Relaxed structures: ZrCoH3

Shear strain was applied to ZrCoH3 between [001] and [010]. The strain is the decrease of the right angle between them, in hundredths of a radian. Indices refer to the conventional cell of the ordered crystal (Cmcm). Only the atoms relaxed in the strained cells.

ZrCoH3 (Cmcm), +1.12% shear strain between [001] and [010], spin-polarized, relaxed in PBE (VASP):
{"group": "C2/m", "cell": {"a": 10.387, "b": 3.533, "c": 4.322, "beta": 90.64}, "sites": [["Co", "4i", 0.0745, 0, 0.751], ["H", "4i", 0.0747, 0.5, 0.7499], ["H", "4i", 0.1871, 0, 0.4962], ["H", "4i", 0.1884, 0, 0.0068], ["Zr", "4i", 0.1332, 0.5, 0.2506]]}

ZrCoH3 (Cmcm), +2.25% shear strain between [001] and [010], spin-polarized, relaxed in PBE (VASP):
{"group": "C2/m", "cell": {"a": 10.387, "b": 3.533, "c": 4.322, "beta": 91.29}, "sites": [["Co", "4i", 0.0744, 0, 0.7519], ["H", "4i", 0.0747, 0.5, 0.7498], ["H", "4i", 0.1865, 0, 0.4976], ["H", "4i", 0.1889, 0, 0.0083], ["Zr", "4i", 0.1332, 0.5, 0.2511]]}

ZrCoH3 (Cmcm), +3.38% shear strain between [001] and [010], spin-polarized, relaxed in PBE (VASP):
{"group": "C2/m", "cell": {"a": 10.388, "b": 3.533, "c": 4.323, "beta": 91.94}, "sites": [["Co", "4i", 0.0743, 0, 0.7528], ["H", "4i", 0.0747, 0.5, 0.7497], ["H", "4i", 0.1858, 0, 0.499], ["H", "4i", 0.1894, 0, 0.0098], ["Zr", "4i", 0.1332, 0.5, 0.2517]]}
